Relaxed structures: Gd2CuO4

One point defect at a time was put into Gd2CuO4: Gd-on-Cu antisite; Gd vacancy. The perfect cell has 28 atoms. Its lattice was held, and the atoms relaxed.

Gd2CuO4 (Cmce), spin-polarized, relaxed in PBEsol:
{"group": "Cmce", "cell": {"a": 11.852, "b": 5.453, "c": 5.452}, "sites": [["Cu", "4a", 0, 0, 0], ["Gd", "8d", 0.1509, 0, 0.5], ["O", "8e", 0.25, 0.2442, 0.75], ["O", "8f", 0, 0.2252, 0.2744]]}

Gd2CuO4 (Cmce), spin-polarized, relaxed in r2SCAN:
{"group": "Cmce", "cell": {"a": 11.91, "b": 5.487, "c": 5.487}, "sites": [["Cu", "4a", 0, 0, 0], ["Gd", "8d", 0.1506, 0, 0.5], ["O", "8e", 0.25, 0.2451, 0.75], ["O", "8f", 0, 0.2308, 0.2688]]}

A neutral Gd-on-Cu antisite in Gd2CuO4 (Cmce), 28-atom cell, spin-polarized, relaxed in PBEsol:
28
Lattice="5.9258 -2.7266 0 0 5.4532 5.4518 0 -5.4532 5.4518" pbc="T T T"
O 3.139 -1.435 1.345
O 0.236 -1.257 1.512
Gd 1.769 0.01 2.715
Gd 4.144 -2.771 2.92
O 0.023 1.188 3.961
O 2.865 -4.056 4.13
O 2.865 -1.36 4.074
O 3.231 1.445 4.137
O 5.805 -4.201 4.232
O 0.263 3.917 4.182
Gd 1.593 -2.746 5.424
Gd 4.137 -0.217 5.417
Cu 0.006 -0.003 5.439
Gd 5.148 2.677 5.429
Gd 4.112 -5.268 5.511
Gd 1.807 2.751 5.484
O 0.006 1.48 6.624
O 0.015 -3.915 6.7
O 2.851 -4.08 6.827
O 2.842 -1.399 6.757
O 3.191 1.315 6.817
O 5.835 -3.925 6.913
Gd 4.134 -2.666 7.967
Cu 0.045 -2.725 8.175
Gd 1.781 -0.03 8.222
Cu 0.044 2.725 8.156
O 0.085 1.233 9.338
O 3.15 -1.332 9.555

A neutral Gd-on-Cu antisite in Gd2CuO4 (Cmce), 28-atom cell, spin-polarized, relaxed in r2SCAN:
28
Lattice="5.955 -2.7437 0 0 5.4874 5.4867 0 -5.4874 5.4867" pbc="T T T"
O 3.155 -1.458 1.35
O 0.219 -1.234 1.549
Gd 1.784 0.01 2.738
Gd 4.174 -2.798 2.941
O 0.037 1.197 3.951
O 2.89 -1.364 4.096
O 2.874 -4.074 4.155
O 3.252 1.463 4.168
O 0.238 3.911 4.238
O 5.832 -4.263 4.257
Gd 4.168 -0.218 5.446
Gd 4.126 -5.301 5.546
Gd 1.603 -2.756 5.458
Cu 0.033 -0.003 5.477
Gd 5.168 2.697 5.466
Gd 1.815 2.761 5.519
O 5.953 -6.652 6.716
O 0.016 1.526 6.671
O 2.864 -1.412 6.794
O 2.862 -4.108 6.873
O 3.212 1.314 6.862
O 5.877 -3.951 6.998
Gd 4.159 -2.679 8.017
Cu 0.031 -2.742 8.227
Cu 0.027 2.742 8.21
Gd 1.794 -0.028 8.264
O 0.074 1.214 9.375
O 3.159 -1.333 9.612

A neutral Gd vacancy in Gd2CuO4 (Cmce), 28-atom cell, spin-polarized, relaxed in PBEsol:
27
Lattice="5.9258 -2.7266 0 0 5.4532 5.4518 0 -5.4532 5.4518" pbc="T T T"
O 2.868 -1.456 1.439
O 0.113 1.267 1.459
Gd 4.164 -2.724 2.726
Gd 1.816 -0.001 2.683
Cu 5.877 -5.449 2.778
O 2.917 -4.004 4.045
O 0.147 -1.257 3.984
O 2.999 -1.368 4.107
O 5.888 -1.325 4.121
O 2.968 1.347 4.09
O 5.863 1.337 4.127
Cu 5.849 -8.124 5.452
Gd 1.749 -2.751 5.452
Cu 5.886 -2.778 5.452
Gd 4.18 -0.004 5.452
Gd 1.775 2.747 5.452
O 2.999 -1.369 6.797
O 5.888 -1.322 6.78
O 2.968 1.346 6.813
O 5.863 1.34 6.78
O 2.918 -4.005 6.858
O 0.144 -1.254 6.923
Cu 5.877 -5.449 8.126
Gd 4.165 -2.725 8.178
Gd 1.817 -0.001 8.221
O 0.111 1.263 9.441
O 2.869 -1.455 9.465
